Relaxed structures: MnIrPt2

One point defect at a time was put into MnIrPt2: Mn-on-Ir antisite; Mn-on-Pt antisite. The perfect cell has 32 atoms. Its lattice was held, and the atoms relaxed.

MnIrPt2 (P4/mmm), spin-polarized, relaxed in r2SCAN:
{"group": "P4/mmm", "cell": {"a": 3.852, "c": 3.931}, "sites": [["Ir", "1c", 0.5, 0.5, 0], ["Mn", "1a", 0, 0, 0], ["Pt", "2e", 0, 0.5, 0.5]]}

MnIrPt2 (P4/mmm), spin-polarized, relaxed in r2SCAN+rVV10:
{"group": "P4/mmm", "cell": {"a": 3.837, "c": 3.916}, "sites": [["Ir", "1c", 0.5, 0.5, 0], ["Mn", "1a", 0, 0, 0], ["Pt", "2e", 0, 0.5, 0.5]]}

A neutral Mn-on-Ir antisite in MnIrPt2 (P4/mmm), 32-atom cell, spin-polarized, relaxed in r2SCAN:
{"group": "I4/mmm", "cell": {"a": 7.704, "c": 15.723}, "sites": [["Ir", "2a", 0, 0, 0], ["Ir", "4c", 0, 0.5, 0], ["Ir", "4d", 0, 0.5, 0.25], ["Ir", "4e", 0, 0, 0.2515], ["Mn", "2b", 0, 0, 0.5], ["Mn", "8f", 0.25, 0.25, 0.25], ["Mn", "8h", 0.2436, 0.2436, 0], ["Pt", "16n", 0, 0.2485, 0.3766], ["Pt", "16n", 0, 0.2507, 0.1259]]}

A neutral Mn-on-Ir antisite in MnIrPt2 (P4/mmm), 32-atom cell, spin-polarized, relaxed in PBEsol:
{"group": "I4/mmm", "cell": {"a": 7.631, "c": 15.53}, "sites": [["Ir", "2a", 0, 0, 0], ["Ir", "4c", 0, 0.5, 0], ["Ir", "4d", 0, 0.5, 0.25], ["Ir", "4e", 0, 0, 0.2514], ["Mn", "2b", 0, 0, 0.5], ["Mn", "8f", 0.25, 0.25, 0.25], ["Mn", "8h", 0.2437, 0.2437, 0], ["Pt", "16n", 0, 0.2482, 0.3771], ["Pt", "16n", 0, 0.2509, 0.1258]]}

A neutral Mn-on-Ir antisite in MnIrPt2 (P4/mmm), 32-atom cell, spin-polarized, relaxed in r2SCAN+rVV10:
{"group": "I4/mmm", "cell": {"a": 7.675, "c": 15.665}, "sites": [["Ir", "2a", 0, 0, 0], ["Ir", "4c", 0, 0.5, 0], ["Ir", "4d", 0, 0.5, 0.25], ["Ir", "4e", 0, 0, 0.2515], ["Mn", "2b", 0, 0, 0.5], ["Mn", "8f", 0.25, 0.25, 0.25], ["Mn", "8h", 0.2438, 0.2438, 0], ["Pt", "16n", 0, 0.2485, 0.3767], ["Pt", "16n", 0, 0.2507, 0.1259]]}

A neutral Mn-on-Pt antisite in MnIrPt2 (P4/mmm), 32-atom cell, spin-polarized, relaxed in r2SCAN:
32
Lattice="0 7.7043 0 -7.7043 0 0 3.8522 3.8522 7.8615" pbc="T T T"
Ir -5.83 1.926 0.017
Ir -1.874 1.926 0.017
Mn -3.852 3.851 0.012
Ir -5.774 5.778 0.003
Ir -1.93 5.778 0.003
Mn -3.852 7.705 0.012
Pt -3.852 1.926 1.957
Mn 0 1.926 2.018
Pt -5.817 3.832 1.965
Pt -1.887 3.832 1.965
Pt -3.852 5.778 1.962
Pt 0 5.778 1.96
Pt -5.817 7.724 1.965
Pt -1.887 7.724 1.965
Ir -1.894 1.926 3.913
Ir 1.894 1.926 3.913
Mn -3.852 3.85 3.919
Mn 0 3.866 3.946
Ir -5.776 5.778 3.926
Ir -1.928 5.778 3.926
Mn -3.852 7.706 3.919
Mn 0 7.69 3.946
Pt -1.925 3.853 5.894
Pt 1.925 3.853 5.894
Pt -3.852 5.778 5.889
Pt 0 5.778 5.907
Pt -1.925 7.703 5.894
Pt 1.925 7.703 5.894
Pt -3.852 9.63 5.892
Pt 0 9.63 5.902
Mn -3.852 7.726 7.833
Mn -3.852 11.535 7.833

A neutral Mn-on-Pt antisite in MnIrPt2 (P4/mmm), 32-atom cell, spin-polarized, relaxed in PBEsol:
32
Lattice="0 7.6308 0 -7.6308 0 0 3.8154 3.8154 7.7652" pbc="T T T"
Ir -5.787 1.908 0.021
Ir -1.844 1.908 0.021
Mn -3.815 3.811 0.012
Ir -5.721 5.723 0.004
Ir -1.91 5.723 0.004
Mn -3.815 7.635 0.012
Pt -3.815 1.908 1.932
Pt -5.777 3.79 1.941
Pt -1.854 3.79 1.941
Pt -3.815 5.723 1.941
Pt 0 5.723 1.935
Pt -5.777 7.656 1.941
Pt -1.854 7.656 1.941
Mn 0 1.908 2.035
Ir -1.864 1.908 3.861
Ir 1.864 1.908 3.861
Mn -3.815 3.814 3.869
Mn 0 3.806 3.876
Ir -1.904 5.723 3.875
Ir 1.904 5.723 3.875
Mn -3.815 7.632 3.869
Mn 0 7.64 3.876
Pt -1.906 3.817 5.82
Pt 1.906 3.817 5.82
Pt -3.815 5.723 5.813
Pt 0 5.723 5.833
Pt -1.906 7.629 5.82
Pt 1.906 7.629 5.82
Pt -3.815 9.538 5.821
Pt 0 9.538 5.834
Mn -3.815 7.644 7.745
Mn -3.815 11.433 7.745

A neutral Mn-on-Pt antisite in MnIrPt2 (P4/mmm), 32-atom cell, spin-polarized, relaxed in r2SCAN+rVV10:
32
Lattice="0 7.6746 0 -7.6746 0 0 3.8373 3.8373 7.8327" pbc="T T T"
Ir -5.808 1.919 0.017
Ir -1.867 1.919 0.017
Mn -3.837 3.836 0.012
Ir -5.752 5.756 0.003
Ir -1.923 5.756 0.003
Mn -3.837 7.676 0.012
Pt -3.837 1.919 1.949
Mn 0 1.919 2.012
Pt -5.795 3.818 1.958
Pt -1.879 3.818 1.958
Pt -3.837 5.756 1.956
Pt 0 5.756 1.953
Pt -5.795 7.694 1.958
Pt -1.879 7.694 1.958
Ir -1.886 1.919 3.899
Ir 1.886 1.919 3.899
Mn -3.837 3.835 3.905
Mn 0 3.851 3.929
Ir -5.755 5.756 3.911
Ir -1.92 5.756 3.911
Mn -3.837 7.677 3.905
Mn 0 7.661 3.929
Pt -1.917 3.839 5.872
Pt 1.917 3.839 5.872
Pt -3.837 5.756 5.867
Pt 0 5.756 5.886
Pt -1.917 7.673 5.872
Pt 1.917 7.673 5.872
Pt -3.837 9.593 5.87
Pt 0 9.593 5.88
Mn -3.837 7.695 7.806
Mn -3.837 11.491 7.806
